Orthorhombic Mn2Fe3Pd7 from first principles

Mn2Fe3Pd7 was derived from Mn2Fe3Ni7 (Fmmm; itself made from Ni3Fe by substitution) by replacing Ni by Pd.

VASP relaxed the cell in PBEsol, with PBE PAW potentials (Mn_pv, Fe, Pd), a 500 eV cutoff, Gaussian smearing of 0.1 eV. A copy was also relaxed with the machine-learned potential PET-OMat-S and r2SCAN (our DFT code).

Computing times, on virtual CPUs of a shared Intel Xeon (Granite Rapids) server
Method | k-points | One run
PBEsol (VASP) | 8×8×8 | not given
r2SCAN (our DFT code) | 8×8×8 | 1.7 min on 12 CPUs
PET-OMat-S | n/a | under 1 s on 1 CPU
One run is the wall time to compute the 12-atom cell from scratch, at fixed geometry with those k-points, plus any analysis of its bands, orbitals and charges, which differs between methods.

The formation energy's elemental references include antiferromagnetic fcc Mn. The density of states is a broadened average over interpolated bands, and can be 20% or more from the value at the Fermi level itself. Bulk Mn2Fe3Pd7 was computed with parallel spins. At its relaxed geometry under PBEsol, one antiparallel start ends about 75 meV per magnetic atom lower, so the moment, gap and stability given are not the ground state's.

The crystal is orthorhombic (Fmmm). Its primitive cell in POSCAR format:
Mn2Fe3Pd7
1.0
1.4377 -4.3522 0
4.5827 0.087 0
-1.5725 -2.2196 8.2418
Mn Fe Pd
2 3 7
Direct
0.6671 0.3329 0.6658
0.3329 0.6671 0.3342
0.1634 0.8366 0.6732
0.5 0.5 0
0.8366 0.1634 0.3268
0.5851 0.9149 0.8299
0.0851 0.4149 0.8299
0 0 0
0.9149 0.5851 0.1701
0.4149 0.0851 0.1701
0.25 0.25 0.5
0.75 0.75 0.5

At 0 K, PET-OMat-S finds no imaginary vibration in a supercell of 48 atoms.

Property | PBEsol | PET-OMat-S | r2SCAN
Formation energy (eV/atom) | −0.048 | −0.110 | n/a
Spin moment per atom (μB) | 1.57 | n/a | 1.72
Volume per atom (Å³) | 13.78 | 14.55 | 14.46
Bulk modulus (GPa) | n/a | 135 | n/a
Density of states within 0.4 eV of E_F (states/eV per atom) | 0.84 | n/a | 0.55

It has no band gap in PBEsol, and the states at the Fermi level are mainly Fe d and Pd d.